Relaxed structures: Fe3Si

In Fe3Si, one Si atom in 8 was replaced by Ga, Ge or As. All runs used one cell of 32 atoms, in which the atoms and the lattice relaxed.

Ga substituting for Si in Fe3Si (Fm-3m), 1 in 8, spin-polarized, relaxed in LDA (VASP):
{"group": "Fm-3m", "cell": {"a": 10.962}, "sites": [["Fe", "8c", 0.25, 0.25, 0.25], ["Fe", "24e", 0, 0, 0.2488], ["Fe", "32f", 0.1244, 0.1244, 0.3756], ["Fe", "32f", 0.1275, 0.1275, 0.1275], ["Ga", "4a", 0, 0, 0], ["Si", "4b", 0, 0, 0.5], ["Si", "24d", 0, 0.25, 0.25]]}

Ge substituting for Si in Fe3Si (Fm-3m), 1 in 8, spin-polarized, relaxed in LDA (VASP):
{"group": "Fm-3m", "cell": {"a": 10.965}, "sites": [["Fe", "8c", 0.25, 0.25, 0.25], ["Fe", "24e", 0, 0, 0.2506], ["Fe", "32f", 0.1248, 0.1248, 0.3752], ["Fe", "32f", 0.1265, 0.1265, 0.1265], ["Ge", "4a", 0, 0, 0], ["Si", "4b", 0, 0, 0.5], ["Si", "24d", 0, 0.25, 0.25]]}

As substituting for Si in Fe3Si (Fm-3m), 1 in 8, spin-polarized, relaxed in LDA (VASP):
{"group": "Fm-3m", "cell": {"a": 10.969}, "sites": [["As", "4a", 0, 0, 0], ["Fe", "8c", 0.25, 0.25, 0.25], ["Fe", "24e", 0, 0, 0.253], ["Fe", "32f", 0.1252, 0.1252, 0.3748], ["Fe", "32f", 0.1254, 0.1254, 0.1254], ["Si", "4b", 0, 0, 0.5], ["Si", "24d", 0, 0.25, 0.25]]}
